Relaxed structures: Nb3RuN4

The amount of Sn in strained Nb3RuN4 was varied, by putting it in place of one Nb atom (site 1 of 3) in cells of 32 and 16 atoms. In each cell the atoms and the lattice normal to the strained plane relaxed.

Nb3RuN4 (P3m1), under -0.75% of biaxial strain in the (0001) plane, relaxed in PBEsol (VASP):
{"group": "P3m1", "cell": {"a": 3.082, "c": 10.132}, "sites": [["N", "1a", 0, 0, 0.0188], ["N", "1a", 0, 0, 0.4962], ["N", "1b", "1/3", "2/3", 0.7567], ["N", "1c", "2/3", "1/3", 0.251], ["Nb", "1b", "1/3", "2/3", 0.373], ["Nb", "1c", "2/3", "1/3", 0.6134], ["Nb", "1c", "2/3", "1/3", 0.8849], ["Ru", "1b", "1/3", "2/3", 0.1061]]}

Sn substituting for Nb (site 1 of 3) in Nb3RuN4 (P3m1), under -0.75% of biaxial strain in the (0001) plane, 8.33% Sn, relaxed in PBEsol (VASP):
{"group": "P3m1", "cell": {"a": 6.164, "c": 10.583}, "sites": [["N", "1a", 0, 0, 0.2506], ["N", "1b", "1/3", "2/3", 0.7549], ["N", "1c", "2/3", "1/3", 0.0129], ["N", "1c", "2/3", "1/3", 0.4936], ["N", "3d", 0.0039, 0.502, 0.2728], ["N", "3d", 0.1608, 0.3217, 0.4964], ["N", "3d", 0.1923, 0.3845, 0.0308], ["N", "3d", 0.3518, 0.1759, 0.737], ["Nb", "1a", 0, 0, 0.6094], ["Nb", "1b", "1/3", "2/3", 0.3955], ["Nb", "3d", 0.0019, 0.5009, 0.6121], ["Nb", "3d", 0.0095, 0.5047, 0.8788], ["Nb", "3d", 0.3294, 0.1647, 0.3689], ["Ru", "1b", "1/3", "2/3", 0.152], ["Ru", "3d", 0.3229, 0.1614, 0.0878], ["Sn", "1a", 0, 0, 0.8775]]}

Sn substituting for Nb (site 1 of 3) in Nb3RuN4 (P3m1), under -0.75% of biaxial strain in the (0001) plane, 16.7% Sn, relaxed in PBEsol (VASP):
16
Lattice="-1.5409 -2.669 0 3.0819 0 0 0 0 21.8325" pbc="T T T"
N 0 0 0.121
Ru 1.541 -0.89 1.001
N 0 -1.779 2.413
Nb 1.541 -0.89 3.702
N 0 0 4.928
Nb 0 -1.779 6.171
N 1.541 -0.89 7.301
Sn 0 -1.779 9.378
N 0 0 11.989
Ru 1.541 -0.89 12.685
N 0 -1.779 14.204
Nb 1.541 -0.89 15.389
N 0 0 16.665
Nb 0 -1.779 17.86
N 1.541 -0.89 19.314
Nb 0 -1.779 20.623
